Relaxed structures from a DFT study of interstitial Na in BeO (P63mc)

They can include metastable forms and reference structures, such as a clean host or a free molecule. Learned potentials proposed many of the starting structures, and made any amorphous part.

A periodic cell (Be52NaO52, charge -1), relaxed in DD-RSH-CAM:
105
Lattice="6.7271 6.991 0 -2.6908 9.3213 0 4.0363 2.3303 8.741" pbc="T T T"
Be 1.338 3.956 0
Be 5.396 6.249 0.001
Be 0.017 6.276 0.026
Be 2.704 6.258 0.021
Be 4.068 8.591 0.031
Be 2.696 10.901 0.035
Be 5.404 10.907 0.037
Be 1.359 13.245 0.02
Be 4.051 13.218 0.039
Be 0.035 1.605 0.052
O 1.515 8.513 1.445
O -1.466 8.527 1.478
O 1.312 4.008 1.611
O 4.092 3.964 1.626
O 0.012 11.082 1.566
O -0.001 6.333 1.663
O 2.714 6.254 1.667
O 5.394 6.265 1.662
O 4.082 8.585 1.672
O 6.767 8.602 1.666
O 2.705 10.895 1.656
O 5.403 10.926 1.675
O 4.035 13.214 1.677
Be 0.021 8.096 1.954
Be 2.696 3.291 2.121
Be -1.128 9.983 2.148
Be 1.167 9.964 2.134
Be 4.067 5.498 2.18
Be 1.323 5.553 2.189
Be 2.745 7.799 2.157
Be 5.447 7.822 2.181
Be 4.042 10.144 2.189
Be 6.766 10.136 2.179
Be 2.68 12.424 2.178
Be 5.408 12.5 2.197
Be 4.024 14.774 2.153
Be 0.024 9.271 3.548
O 2.697 3.61 3.655
O 4.099 5.557 3.844
O 5.421 7.816 3.849
O 6.787 10.137 3.843
O 2.658 12.424 3.844
O 1.306 5.593 3.854
O 7.991 7.6 3.876
O 2.759 7.769 3.856
O 1.477 9.919 3.886
O 4.08 10.128 3.852
O 5.394 12.47 3.86
O 4.011 14.732 3.86
O 0.002 7.845 4.16
Be 1.365 4.05 4.328
Be 4.044 4.029 4.326
Be 2.724 6.253 4.376
Be 5.4 6.274 4.379
Be 6.761 8.549 4.372
Be 4.09 8.573 4.372
Be 2.711 10.853 4.378
Be 5.419 10.905 4.368
Be 4.013 13.196 4.375
Be 6.717 13.267 4.433
Na 2.726 1.904 4.498
Be 1.53 8.471 4.555
Be 5.235 15.466 4.551
O 4.035 3.917 6.014
O 2.711 6.246 6.042
O 5.392 6.256 6.036
O 4.061 8.572 6.028
O 6.756 8.573 6.027
O 2.695 10.897 6.036
O 5.408 10.904 6.017
O 8.116 10.914 6.013
O 4.036 13.232 6.025
O 1.405 8.547 6.133
O 6.738 13.214 6.079
O 5.356 15.555 6.134
O 9.425 8.566 6.406
Be 4.054 10.127 6.543
Be 6.779 10.125 6.527
Be 2.687 12.46 6.545
Be 4.046 5.468 6.569
Be 2.741 7.783 6.625
Be 5.407 7.814 6.567
Be 1.346 10.114 6.65
Be 5.389 12.459 6.564
Be 8.094 12.455 6.585
Be 4.016 14.788 6.604
Be 6.74 14.77 6.607
Be 2.711 3.143 6.67
Be 8.083 7.805 6.668
O 6.799 10.122 8.149
O 4.051 5.482 8.211
O 6.717 5.5 8.205
O 2.725 7.793 8.25
O 5.392 7.834 8.207
O 4.058 10.136 8.168
O 2.694 12.473 8.18
O 5.39 12.473 8.185
O 8.095 12.465 8.229
O 6.739 14.782 8.236
O 8.087 17.072 8.244
O 8.051 7.794 8.286
O 9.45 10.175 8.284
Be 5.456 10.898 8.631
Be 2.667 10.898 8.665
Be 4.039 13.284 8.72
